Relaxed structures: Cd4ZnSe2Te3

Films of Cd4ZnSe2Te3 with (11-20) faces were cut to different thicknesses. Each has the bulk's composition, and bare surfaces. Indices refer to the conventional cell of the ordered crystal (R3m). The in-plane lattice was held at the bulk's, and all atoms relaxed.

The (11-20) surface of Cd4ZnSe2Te3 (R3m), 4.4 Å film, relaxed in r2SCAN (VASP):
20
Lattice="18.4009 0.0017 0 -1.0785 7.6378 0 0 0 15.208" pbc="T T F"
Te 15.318 3.178 6.082
Te 0.23 6.438 6.106
Se 12.073 0.087 6.387
Se 4.605 1.884 6.399
Te 7.581 4.743 6.376
Cd 17.739 4.023 7.197
Cd 2.669 7.198 7.225
Cd 14.409 0.831 7.293
Zn 6.756 2.447 7.286
Cd 10.1 5.459 7.333
Cd 10.64 1.64 7.875
Cd 13.87 4.65 7.915
Zn 6.217 6.266 7.922
Cd 18.278 0.204 8.011
Cd 3.208 3.379 7.983
Te 8.121 0.925 8.832
Se 11.534 3.906 8.821
Se 4.066 5.703 8.809
Te 0.77 2.619 9.102
Te 14.779 6.997 9.126

The (11-20) surface of Cd4ZnSe2Te3 (R3m), 4.4 Å film, relaxed in PBEsol (VASP):
20
Lattice="18.2341 0 0 -1.0694 7.5735 0 0 0 15.208" pbc="T T F"
Te 15.173 3.16 6.091
Te 0.229 6.372 6.111
Se 11.956 0.092 6.374
Se 4.561 1.861 6.388
Te 7.515 4.714 6.361
Cd 17.577 3.98 7.21
Cd 2.648 7.125 7.229
Cd 14.273 0.829 7.293
Zn 6.703 2.432 7.284
Cd 10.014 5.41 7.327
Cd 10.548 1.623 7.881
Cd 13.738 4.616 7.915
Zn 6.168 6.219 7.924
Cd 18.112 0.193 7.998
Cd 3.183 3.338 7.979
Te 8.049 0.927 8.847
Se 11.421 3.879 8.834
Se 4.026 5.648 8.82
Te 0.764 2.585 9.097
Te 14.638 6.946 9.117

The (11-20) surface of Cd4ZnSe2Te3 (R3m), 6.6 Å film, relaxed in r2SCAN (VASP):
30
Lattice="18.4009 0.0017 0 -1.0785 7.6378 0 0 0 17.4159" pbc="T T F"
Te 15.056 3.442 6.148
Te 0.157 6.576 6.159
Se 11.839 0.278 6.41
Se 4.546 1.942 6.429
Te 7.431 4.9 6.412
Cd 17.68 4.028 6.822
Cd 14.315 0.878 6.877
Cd 10.078 5.48 7.012
Cd 2.756 7.129 6.957
Zn 6.779 2.483 7.056
Te 8.115 0.961 8.708
Cd 10.962 1.321 8.708
Te 0.773 2.605 8.708
Cd 3.61 2.975 8.708
Se 11.456 3.99 8.708
Cd 14.149 4.297 8.708
Se 4.067 5.65 8.708
Zn 6.547 5.922 8.708
Te 14.774 7.081 8.708
Cd -0.764 7.425 8.708
Zn 6.779 2.483 10.36
Cd 10.078 5.48 10.404
Cd 14.315 0.878 10.539
Cd 2.756 7.129 10.459
Cd 17.68 4.028 10.594
Se 11.839 0.278 11.006
Se 4.546 1.942 10.987
Te 7.431 4.9 11.004
Te 15.056 3.442 11.268
Te 0.157 6.576 11.257

The (11-20) surface of Cd4ZnSe2Te3 (R3m), 6.6 Å film, relaxed in PBEsol (VASP):
30
Lattice="18.2341 0 0 -1.0694 7.5735 0 0 0 17.4159" pbc="T T F"
Te 14.921 3.418 6.167
Te 0.142 6.528 6.174
Se 11.73 0.288 6.413
Se 4.492 1.933 6.43
Te 7.361 4.855 6.422
Cd 14.19 0.875 6.91
Cd 17.522 3.997 6.858
Cd 9.983 5.445 7.042
Cd 2.716 7.077 6.988
Zn 6.718 2.45 7.088
Te 8.058 0.929 8.708
Cd 10.877 1.305 8.708
Te 0.777 2.571 8.708
Cd 3.586 2.939 8.708
Se 11.36 3.953 8.708
Cd 14.031 4.25 8.708
Se 4.024 5.595 8.708
Zn 6.488 5.855 8.708
Te 14.648 7.009 8.708
Cd -0.756 7.357 8.708
Zn 6.718 2.45 10.328
Cd 9.983 5.445 10.374
Cd 2.716 7.077 10.428
Cd 14.19 0.875 10.505
Cd 17.522 3.997 10.558
Se 11.73 0.288 11.003
Se 4.492 1.933 10.986
Te 7.361 4.855 10.994
Te 14.921 3.418 11.249
Te 0.142 6.528 11.242

The (11-20) surface of Cd4ZnSe2Te3 (R3m), 8.8 Å film, relaxed in r2SCAN (VASP):
40
Lattice="18.4009 0.0017 0 -1.0785 7.6378 0 0 0 19.6239" pbc="T T F"
Te 15.086 3.415 6.001
Te 0.199 6.552 6.034
Se 11.825 0.272 6.388
Se 4.556 1.921 6.409
Te 7.426 4.894 6.422
Cd 17.643 4.082 6.882
Cd 14.265 0.946 6.967
Cd 2.702 7.159 7.093
Zn 6.742 2.503 7.154
Cd 10.019 5.536 7.193
Cd 14.063 4.396 8.423
Cd -0.905 7.535 8.414
Cd 10.893 1.413 8.566
Cd 3.539 3.063 8.55
Zn 6.479 5.994 8.615
Te 8.074 1.004 8.8
Te 0.73 2.657 8.758
Se 11.427 4.041 8.821
Se 4.025 5.699 8.82
Te 14.695 7.132 8.781
Se 11.966 0.222 10.803
Se 4.565 1.88 10.803
Te 15.235 3.313 10.842
Te 7.534 4.823 10.823
Te 0.191 6.476 10.865
Zn 7.018 2.175 11.009
Cd 10.354 5.232 11.058
Cd 3 6.882 11.074
Cd 14.602 0.577 11.201
Cd -0.366 3.716 11.21
Cd 10.558 1.717 12.431
Cd 3.241 3.34 12.531
Zn 6.203 6.322 12.47
Cd 18.182 0.263 12.742
Cd 13.726 4.765 12.657
Te 7.965 1.076 13.202
Se 11.286 4.091 13.236
Se 4.017 5.74 13.215
Te 0.738 2.733 13.59
Te 14.547 7.234 13.623

The (11-20) surface of Cd4ZnSe2Te3 (R3m), 8.8 Å film, relaxed in PBEsol (VASP):
40
Lattice="18.2341 0 0 -1.0694 7.5735 0 0 0 19.6239" pbc="T T F"
Te 14.952 3.388 6.027
Te 0.189 6.502 6.058
Se 11.712 0.279 6.405
Se 4.512 1.91 6.424
Te 7.363 4.855 6.43
Cd 17.481 4.053 6.928
Cd 14.132 0.946 7.012
Cd 2.667 7.105 7.127
Zn 6.692 2.481 7.192
Cd 9.929 5.496 7.226
Cd 13.942 4.357 8.431
Cd -0.901 7.471 8.423
Cd 10.798 1.394 8.584
Cd 3.505 3.024 8.563
Zn 6.418 5.934 8.613
Te 8.007 0.982 8.828
Te 0.721 2.63 8.781
Se 11.329 4.003 8.831
Se 3.982 5.642 8.83
Te 14.563 7.069 8.802
Se 11.864 0.216 10.793
Se 4.516 1.855 10.794
Te 15.098 3.282 10.822
Te 7.472 4.769 10.796
Te 0.187 6.417 10.843
Zn 6.953 2.147 11.011
Cd 10.263 5.181 11.04
Cd 2.971 6.811 11.061
Cd 14.477 0.57 11.193
Cd -0.366 3.684 11.201
Cd 10.464 1.71 12.398
Zn 6.158 6.268 12.432
Cd 3.202 3.318 12.497
Cd 13.597 4.733 12.611
Cd 18.016 0.267 12.696
Te 7.898 1.069 13.194
Se 11.177 4.066 13.219
Se 3.977 5.697 13.2
Te 0.724 2.715 13.566
Te 14.418 7.175 13.597
